Relaxed structures from a DFT study of Ti on Ge's site in Ge (Fd-3m)

They can include metastable forms and reference structures, such as a clean host or a free molecule. Learned potentials proposed many of the starting structures, and made any amorphous part.

A periodic cell (Ge53Ti, charge -3, net moment 3 μB), relaxed in HSE06:
54
Lattice="8.5147 -8.5147 0 8.5147 0 8.5147 0 -8.5147 8.5147" pbc="T T T"
Ge 7.995 -6.455 1.871
Ge 2.052 -0.564 1.919
Ti 7.913 -9.109 2.029
Ge 4.982 -3.535 2.125
Ge 9.417 -10.647 3.573
Ge 6.409 -7.596 3.552
Ge 3.561 -4.958 3.57
Ge 7.858 -9.173 4.924
Ge 10.656 -6.373 4.9
Ge 7.843 -3.521 4.98
Ge 4.996 -0.675 4.981
Ge 4.89 -6.404 5.054
Ge 2.115 -3.638 5.067
Ge 6.417 -10.601 6.326
Ge 12.091 -10.651 6.393
Ge 9.26 -7.771 6.381
Ge 6.38 -4.941 6.39
Ge 9.241 -13.603 6.508
Ge 3.421 -7.773 6.503
Ge 7.799 -12.05 7.757
Ge 4.962 -9.225 7.758
Ge 10.673 -9.206 7.801
Ge 7.821 -6.36 7.799
Ge 13.529 -6.342 7.751
Ge 10.684 -3.505 7.752
Ge 4.915 -3.604 7.856
Ge 8.194 -0.322 7.898
Ge 1.697 -6.798 8.114
Ge 14.981 -10.556 8.964
Ge 11.91 -13.631 9.118
Ge 6.42 -13.471 9.247
Ge 9.234 -10.646 9.215
Ge 6.377 -7.796 9.212
Ge 12.114 -7.758 9.204
Ge 9.265 -4.917 9.206
Ge 3.554 -10.617 9.253
Ge 10.665 -12.093 10.613
Ge 7.818 -9.208 10.631
Ge 13.568 -9.175 10.573
Ge 4.928 -6.37 10.612
Ge 10.664 -6.364 10.62
Ge 7.847 -3.462 10.575
Ge 12.045 -16.377 12.026
Ge 9.171 -13.498 12.02
Ge 14.928 -13.435 11.97
Ge 12.11 -10.606 11.97
Ge 6.401 -10.631 12.082
Ge 9.243 -7.784 12.069
Ge 13.511 -12.029 13.408
Ge 10.697 -9.231 13.446
Ge 7.794 -6.33 13.443
Ge 12.083 -13.46 14.846
Ge 14.985 -16.322 14.925
Ge 9.223 -10.561 14.927

A periodic cell (Ge53Ti, charge +1, net moment 1 μB), relaxed in DD-RSH-CAM:
54
Lattice="8.5147 -8.5147 0 8.5147 0 8.5147 0 -8.5147 8.5147" pbc="T T T"
Ti 7.957 -9.071 1.974
Ge 7.938 -6.434 2.002
Ge 2.084 -0.577 2
Ge 4.998 -3.518 2.121
Ge 9.341 -10.683 3.544
Ge 6.347 -7.681 3.547
Ge 3.558 -4.955 3.494
Ge 7.801 -9.225 4.946
Ge 10.66 -6.372 4.932
Ge 4.889 -6.328 5.049
Ge 2.187 -3.623 5.048
Ge 7.833 -3.486 4.988
Ge 5.031 -0.684 4.988
Ge 6.373 -10.656 6.347
Ge 9.244 -7.788 6.347
Ge 9.267 -13.566 6.434
Ge 12.101 -10.616 6.376
Ge 3.461 -7.761 6.431
Ge 6.413 -4.931 6.375
Ge 7.834 -12.058 7.753
Ge 4.97 -9.196 7.75
Ge 10.651 -9.214 7.787
Ge 7.814 -6.382 7.785
Ge 13.525 -6.368 7.769
Ge 4.878 -3.638 7.814
Ge 10.664 -3.509 7.769
Ge 8.177 -0.341 7.931
Ge 1.808 -6.711 8.013
Ge 14.953 -10.591 8.944
Ge 11.914 -13.629 9.127
Ge 6.43 -13.48 9.193
Ge 3.552 -10.602 9.191
Ge 9.233 -10.644 9.194
Ge 6.384 -7.797 9.194
Ge 12.096 -7.782 9.179
Ge 9.247 -4.937 9.176
Ge 10.647 -12.093 10.591
Ge 7.823 -9.206 10.608
Ge 13.516 -9.232 10.596
Ge 4.936 -6.383 10.591
Ge 10.648 -6.382 10.609
Ge 7.797 -3.515 10.591
Ge 12.072 -16.341 12.045
Ge 9.208 -13.475 12.043
Ge 14.884 -13.467 11.994
Ge 12.077 -10.659 11.995
Ge 6.418 -10.614 12.048
Ge 9.236 -7.793 12.04
Ge 13.479 -12.065 13.436
Ge 10.691 -9.212 13.434
Ge 7.819 -6.337 13.434
Ge 15.007 -16.305 14.917
Ge 12.072 -13.476 14.874
Ge 9.242 -10.541 14.919

A periodic cell (Ge53Ti), relaxed in DD-RSH-CAM:
54
Lattice="8.5147 -8.5147 0 8.5147 0 8.5147 0 -8.5147 8.5147" pbc="T T T"
Ti 8.751 -8.284 1.29
Ge 7.819 -6.173 2.145
Ge 2.345 -0.7 2.147
Ge 4.956 -3.56 2.16
Ge 9.282 -10.635 3.528
Ge 6.392 -7.739 3.53
Ge 3.526 -4.986 3.574
Ge 7.834 -9.19 4.913
Ge 4.894 -6.418 5.027
Ge 10.652 -6.379 4.972
Ge 2.094 -3.619 5.028
Ge 7.787 -3.54 4.995
Ge 4.975 -0.729 4.995
Ge 6.41 -10.616 6.339
Ge 12.042 -10.662 6.393
Ge 9.232 -7.797 6.389
Ge 6.366 -4.986 6.392
Ge 9.228 -13.601 6.507
Ge 3.426 -7.795 6.506
Ge 7.861 -0.653 7.678
Ge 7.816 -12.041 7.766
Ge 4.985 -9.21 7.765
Ge 10.643 -9.223 7.801
Ge 7.805 -6.386 7.8
Ge 13.484 -6.386 7.787
Ge 4.888 -3.626 7.808
Ge 10.644 -3.546 7.787
Ge 1.77 -6.739 8.098
Ge 14.903 -10.641 9.108
Ge 11.925 -13.617 9.161
Ge 6.352 -13.423 9.184
Ge 3.609 -10.679 9.184
Ge 9.224 -10.642 9.23
Ge 6.386 -7.806 9.229
Ge 12.07 -7.798 9.219
Ge 9.23 -4.96 9.218
Ge 10.679 -12.06 10.606
Ge 7.81 -9.219 10.64
Ge 13.533 -9.212 10.591
Ge 4.968 -6.351 10.605
Ge 10.639 -6.389 10.631
Ge 7.814 -3.499 10.59
Ge 14.918 -13.448 12.023
Ge 12.096 -10.621 12.023
Ge 12.146 -16.276 12.119
Ge 9.272 -13.4 12.118
Ge 6.392 -10.638 12.071
Ge 9.227 -7.802 12.072
Ge 13.497 -12.045 13.445
Ge 10.677 -9.218 13.457
Ge 7.809 -6.352 13.456
Ge 14.893 -16.296 14.859
Ge 12.083 -13.462 14.889
Ge 9.25 -10.651 14.86

A periodic cell (Ge53Ti, charge -1, net moment 1 μB), relaxed in DD-RSH-CAM:
54
Lattice="8.5147 -8.5147 0 8.5147 0 8.5147 0 -8.5147 8.5147" pbc="T T T"
Ti 8.022 -9.005 2.046
Ge 7.916 -6.44 1.97
Ge 2.075 -0.595 1.963
Ge 4.992 -3.523 2.122
Ge 3.559 -4.953 3.533
Ge 9.358 -10.705 3.572
Ge 6.323 -7.665 3.579
Ge 7.804 -9.222 4.941
Ge 10.651 -6.382 4.899
Ge 7.839 -3.495 4.979
Ge 5.022 -0.674 4.979
Ge 4.887 -6.338 5.075
Ge 2.172 -3.624 5.072
Ge 6.372 -10.659 6.34
Ge 9.251 -13.591 6.449
Ge 12.117 -10.629 6.398
Ge 3.44 -7.781 6.444
Ge 9.244 -7.786 6.357
Ge 6.399 -4.91 6.401
Ge 7.82 -12.07 7.748
Ge 4.96 -9.212 7.745
Ge 13.525 -6.365 7.748
Ge 10.668 -3.512 7.748
Ge 10.658 -9.217 7.782
Ge 7.81 -6.374 7.781
Ge 4.913 -3.597 7.87
Ge 1.763 -6.759 8.012
Ge 15.015 -10.528 8.955
Ge 11.906 -13.641 9.088
Ge 6.41 -13.475 9.218
Ge 9.229 -10.651 9.197
Ge 3.554 -10.622 9.217
Ge 6.377 -7.803 9.196
Ge 12.1 -7.776 9.188
Ge 9.253 -4.933 9.185
Ge 10.646 -12.117 10.57
Ge 7.82 -9.21 10.603
Ge 13.54 -9.204 10.59
Ge 4.915 -6.385 10.572
Ge 10.656 -6.374 10.611
Ge 7.821 -3.491 10.581
Ge 12.064 -16.362 12.031
Ge 9.185 -13.482 12.033
Ge 14.889 -13.465 11.961
Ge 12.08 -10.657 11.961
Ge 9.236 -7.794 12.046
Ge 6.413 -10.616 12.065
Ge 13.478 -12.068 13.402
Ge 10.692 -9.235 13.413
Ge 7.798 -6.336 13.414
Ge 15.011 -16.313 14.927
Ge 12.068 -13.482 14.86
Ge 9.234 -10.54 14.93
Ge 8.238 -8.799 16.422

A periodic cell (Ge53Ti, charge -2, net moment 2 μB), relaxed in DD-RSH-CAM:
54
Lattice="8.5147 -8.5147 0 8.5147 0 8.5147 0 -8.5147 8.5147" pbc="T T T"
Ge 7.975 -6.421 1.927
Ge 2.096 -0.564 1.938
Ti 8.028 -9.016 1.964
Ge 4.99 -3.535 2.126
Ge 9.39 -10.66 3.578
Ge 6.385 -7.629 3.56
Ge 3.567 -4.959 3.563
Ge 7.852 -9.181 4.931
Ge 10.658 -6.371 4.908
Ge 7.831 -3.518 4.984
Ge 5.001 -0.681 4.984
Ge 4.879 -6.402 5.064
Ge 2.131 -3.642 5.066
Ge 6.405 -10.612 6.33
Ge 12.093 -10.649 6.393
Ge 9.259 -7.766 6.386
Ge 6.375 -4.94 6.391
Ge 9.26 -13.604 6.509
Ge 3.411 -7.762 6.509
Ge 7.815 -12.049 7.749
Ge 4.964 -9.21 7.753
Ge 10.669 -9.213 7.798
Ge 7.812 -6.359 7.799
Ge 13.532 -6.347 7.757
Ge 10.68 -3.505 7.758
Ge 4.9 -3.614 7.857
Ge 8.174 -0.348 7.858
Ge 1.696 -6.802 8.118
Ge 14.973 -10.563 8.98
Ge 11.895 -13.643 9.102
Ge 6.424 -13.462 9.234
Ge 3.57 -10.622 9.238
Ge 9.232 -10.644 9.215
Ge 6.378 -7.796 9.213
Ge 12.11 -7.763 9.199
Ge 9.258 -4.917 9.203
Ge 10.66 -12.102 10.595
Ge 7.821 -9.204 10.628
Ge 13.554 -9.193 10.584
Ge 4.92 -6.37 10.595
Ge 10.661 -6.364 10.622
Ge 7.83 -3.469 10.587
Ge 12.062 -16.364 12.04
Ge 9.183 -13.48 12.039
Ge 14.911 -13.45 11.974
Ge 12.092 -10.626 11.975
Ge 6.406 -10.625 12.076
Ge 9.242 -7.783 12.068
Ge 13.502 -12.038 13.41
Ge 10.699 -9.222 13.444
Ge 7.806 -6.324 13.443
Ge 14.982 -16.313 14.913
Ge 12.082 -13.464 14.858
Ge 9.23 -10.57 14.913

A periodic cell (Ge53Ti, charge +2), relaxed in DD-RSH-CAM:
54
Lattice="8.5147 -8.5147 0 8.5147 0 8.5147 0 -8.5147 8.5147" pbc="T T T"
Ti 7.956 -9.073 1.935
Ge 7.942 -6.448 2.012
Ge 2.066 -0.575 2.013
Ge 4.998 -3.519 2.136
Ge 3.562 -4.952 3.509
Ge 9.346 -10.676 3.554
Ge 6.355 -7.674 3.555
Ge 7.806 -9.219 4.941
Ge 10.655 -6.375 4.945
Ge 7.831 -3.489 5.006
Ge 5.026 -0.682 5.004
Ge 4.891 -6.331 5.054
Ge 2.185 -3.62 5.053
Ge 9.268 -13.553 6.439
Ge 6.38 -10.645 6.354
Ge 12.094 -10.614 6.382
Ge 3.472 -7.759 6.438
Ge 9.243 -7.787 6.356
Ge 6.414 -4.937 6.382
Ge 7.83 -12.054 7.771
Ge 4.97 -9.196 7.771
Ge 10.65 -9.211 7.802
Ge 7.816 -6.381 7.801
Ge 13.527 -6.356 7.793
Ge 4.877 -3.638 7.813
Ge 10.674 -3.505 7.794
Ge 8.203 -0.314 7.945
Ge 1.815 -6.698 8.002
Ge 14.954 -10.59 8.942
Ge 11.914 -13.628 9.13
Ge 6.432 -13.476 9.212
Ge 3.555 -10.6 9.213
Ge 9.232 -10.64 9.2
Ge 6.386 -7.797 9.201
Ge 12.099 -7.775 9.182
Ge 9.252 -4.931 9.18
Ge 10.648 -12.092 10.605
Ge 7.822 -9.205 10.631
Ge 13.529 -9.227 10.613
Ge 4.934 -6.381 10.606
Ge 10.656 -6.373 10.626
Ge 7.8 -3.503 10.61
Ge 12.068 -16.342 12.042
Ge 9.206 -13.476 12.042
Ge 14.882 -13.461 11.995
Ge 12.082 -10.659 11.994
Ge 9.241 -7.787 12.038
Ge 6.416 -10.615 12.054
Ge 10.701 -9.203 13.445
Ge 7.827 -6.328 13.446
Ge 13.488 -12.055 13.454
Ge 15.004 -16.291 14.909
Ge 12.073 -13.473 14.862
Ge 9.256 -10.541 14.911

A periodic cell (Ge53Ti, charge -4, net moment 2 μB), relaxed in DD-RSH-CAM:
54
Lattice="8.5147 -8.5147 0 8.5147 0 8.5147 0 -8.5147 8.5147" pbc="T T T"
Ge 7.885 -6.611 1.862
Ge 1.904 -0.636 1.867
Ge 5.034 -3.479 2.195
Ge 9.363 -10.642 3.565
Ge 6.395 -7.663 3.568
Ge 3.59 -4.927 3.602
Ge 7.813 -9.219 4.874
Ge 10.619 -6.411 4.86
Ge 5.016 -6.312 5.045
Ge 7.921 -3.557 5.017
Ge 2.202 -3.502 5.041
Ge 4.959 -0.589 5.021
Ge 9.294 -13.491 6.405
Ge 6.407 -10.62 6.356
Ge 9.218 -7.809 6.36
Ge 3.534 -7.735 6.403
Ge 12.173 -10.663 6.482
Ge 6.363 -4.853 6.487
Ge 6.956 -1.556 7.275
Ge 7.803 -12.073 7.774
Ge 4.951 -9.227 7.774
Ge 10.653 -9.227 7.779
Ge 7.797 -6.378 7.779
Ge 13.491 -6.298 7.825
Ge 10.729 -3.546 7.82
Ge 1.868 -6.644 7.868
Ge 5.116 -3.392 8.083
Ti 8.622 -16.925 8.604
Ge 11.982 -13.564 9.017
Ge 9.229 -10.652 9.227
Ge 6.373 -7.803 9.227
Ge 12.074 -7.79 9.222
Ge 9.234 -4.956 9.221
Ge 6.418 -13.453 9.312
Ge 3.571 -10.617 9.308
Ge 15.579 -9.962 9.81
Ge 10.63 -12.173 10.576
Ge 4.855 -6.4 10.578
Ge 10.677 -6.349 10.646
Ge 7.805 -9.224 10.653
Ge 13.481 -9.156 10.717
Ge 7.864 -3.55 10.712
Ge 11.954 -16.428 11.952
Ge 9.116 -13.592 11.951
Ge 14.853 -13.507 11.999
Ge 12.039 -10.692 11.995
Ge 9.245 -7.786 12.07
Ge 6.437 -10.589 12.208
Ge 13.483 -12.062 13.449
Ge 10.704 -9.221 13.454
Ge 7.812 -6.327 13.456
Ge 12.041 -13.508 14.854
Ge 14.988 -16.227 15.003
Ge 9.316 -10.563 14.998

A periodic cell (Ge53Ti, charge -3, net moment 3 μB), relaxed in DD-RSH-CAM:
54
Lattice="8.5147 -8.5147 0 8.5147 0 8.5147 0 -8.5147 8.5147" pbc="T T T"
Ge 8.009 -6.464 1.861
Ge 2.045 -0.55 1.908
Ti 7.91 -9.112 2.033
Ge 4.983 -3.536 2.123
Ge 9.426 -10.645 3.572
Ge 6.411 -7.586 3.551
Ge 3.561 -4.957 3.571
Ge 7.864 -9.167 4.921
Ge 10.656 -6.372 4.896
Ge 7.844 -3.52 4.982
Ge 4.998 -0.673 4.983
Ge 4.882 -6.408 5.06
Ge 2.111 -3.646 5.073
Ge 6.42 -10.598 6.322
Ge 12.091 -10.653 6.393
Ge 9.263 -7.768 6.384
Ge 6.378 -4.941 6.389
Ge 9.247 -13.615 6.52
Ge 3.409 -7.766 6.515
Ge 13.533 -6.342 7.748
Ge 7.801 -12.051 7.753
Ge 4.96 -9.223 7.755
Ge 10.674 -9.208 7.802
Ge 7.819 -6.359 7.8
Ge 10.684 -3.501 7.75
Ge 4.909 -3.61 7.86
Ge 8.202 -0.316 7.907
Ge 1.687 -6.81 8.131
Ge 14.984 -10.552 8.945
Ge 11.899 -13.641 9.11
Ge 6.425 -13.474 9.25
Ge 9.234 -10.649 9.216
Ge 6.375 -7.796 9.213
Ge 12.115 -7.755 9.203
Ge 9.268 -4.915 9.204
Ge 3.551 -10.613 9.255
Ge 10.666 -12.099 10.611
Ge 7.82 -9.207 10.632
Ge 13.573 -9.172 10.567
Ge 4.923 -6.368 10.61
Ge 10.663 -6.365 10.622
Ge 7.849 -3.456 10.567
Ge 12.043 -16.381 12.024
Ge 9.166 -13.501 12.018
Ge 14.93 -13.432 11.964
Ge 12.111 -10.604 11.965
Ge 6.401 -10.63 12.082
Ge 9.243 -7.784 12.075
Ge 13.51 -12.029 13.406
Ge 10.7 -9.232 13.449
Ge 7.793 -6.327 13.446
Ge 12.083 -13.461 14.846
Ge 14.992 -16.328 14.93
Ge 9.217 -10.555 14.932
